Relaxed structures: ZnAl2SiO6

One point defect at a time was put into ZnAl2SiO6: Zn vacancy; Al-on-Zn antisite; Si-on-Zn antisite. The perfect cell has 40 atoms. Its lattice was held, and the atoms relaxed.

A neutral Zn vacancy in ZnAl2SiO6 (P-3m1), 40-atom cell, spin-polarized, relaxed in PBE+D3(BJ) (VASP):
{"group": "P-3m1", "cell": {"a": 5.824, "c": 14.021}, "sites": [["Al", "2d", "1/3", "2/3", 0.288], ["Al", "6i", 0.1678, 0.3357, 0.7051], ["O", "2c", 0, 0, 0.2521], ["O", "2d", "1/3", "2/3", 0.0609], ["O", "2d", "1/3", "2/3", 0.41], ["O", "6i", 0.0017, 0.5009, 0.7533], ["O", "6i", "1/6", 0.3333, 0.9394], ["O", "6i", 0.1736, 0.3471, 0.5835], ["Si", "1a", 0, 0, 0], ["Si", "3e", 0, 0.5, 0], ["Zn", "3f", 0, 0.5, 0.5]]}

A neutral Al-on-Zn antisite in ZnAl2SiO6 (P-3m1), 40-atom cell, relaxed in PBE+D3(BJ) (VASP):
{"group": "C2", "cell": {"a": 10.087, "b": 5.824, "c": 14.021, "beta": 90.0}, "sites": [["Al", "2b", 0, 0.0012, 0.5], ["Al", "4c", 0.0826, 0.2485, 0.2953], ["Al", "4c", 0.0826, 0.7537, 0.2953], ["Al", "4c", 0.1648, 0.0011, 0.7047], ["Al", "4c", 0.1665, 0.5011, 0.7061], ["O", "4c", 0.0002, 0.0011, 0.2502], ["O", "4c", 0.0015, 0.5011, 0.2549], ["O", "4c", 0.0769, 0.2319, 0.4193], ["O", "4c", 0.0769, 0.7705, 0.4193], ["O", "4c", 0.0835, 0.252, 0.0619], ["O", "4c", 0.0835, 0.7512, 0.0619], ["O", "4c", 0.1538, 0.0012, 0.5807], ["O", "4c", 0.1666, 0.5012, 0.5835], ["O", "4c", 0.1667, 0.5016, 0.9375], ["O", "4c", 0.1669, 0.0016, 0.9381], ["O", "4c", 0.2495, 0.2531, 0.2549], ["O", "4c", 0.2495, 0.7491, 0.2549], ["Si", "2a", 0, 0.0016, 0], ["Si", "2a", 0, 0.5016, 0], ["Si", "4c", 0.25, 0.7516, 0], ["Zn", "2b", 0, 0.5012, 0.5], ["Zn", "4c", 0.25, 0.2512, 0.5]]}

A neutral Si-on-Zn antisite in ZnAl2SiO6 (P-3m1), 40-atom cell, relaxed in PBE+D3(BJ) (VASP):
{"group": "P3m1", "cell": {"a": 5.824, "c": 14.021}, "sites": [["Al", "1a", 0, 0, 0.7117], ["Al", "1c", "2/3", "1/3", 0.2932], ["Al", "3d", 0.1684, 0.3367, 0.2928], ["Al", "3d", 0.5093, 0.0185, 0.6966], ["O", "1a", 0, 0, 0.5855], ["O", "1a", 0, 0, 0.944], ["O", "1b", "1/3", "2/3", 0.2489], ["O", "1b", "1/3", "2/3", 0.7318], ["O", "1c", "2/3", "1/3", 0.0677], ["O", "1c", "2/3", "1/3", 0.4154], ["O", "3d", 0.0002, 0.5001, 0.944], ["O", "3d", 0.0465, 0.5232, 0.5682], ["O", "3d", 0.1665, 0.3331, 0.0675], ["O", "3d", 0.1855, 0.3709, 0.4178], ["O", "3d", 0.3273, 0.1637, 0.7498], ["O", "3d", 0.3314, 0.1657, 0.2546], ["Si", "1b", "1/3", "2/3", 0.0048], ["Si", "1b", "1/3", "2/3", 0.4948], ["Si", "3d", 0.3333, 0.1666, 0.0046], ["Zn", "3d", 0.3341, 0.167, 0.5016]]}
